Relaxed structures: Fe5Co3

In Fe5Co3, every Fe atom was replaced by Al, Mn or Cu. Each began in the structure of Fe5Co3, and the atoms and the lattice relaxed within its symmetry.

Mn5Co3 (Im-3m), spin-polarized, relaxed in PBEsol (VASP) (doubtful):
{"group": "Im-3m", "cell": {"a": 5.63}, "sites": [["Co", "6b", 0, 0, 0.5], ["Mn", "2a", 0, 0, 0], ["Mn", "8c", 0.25, 0.25, 0.25]]}
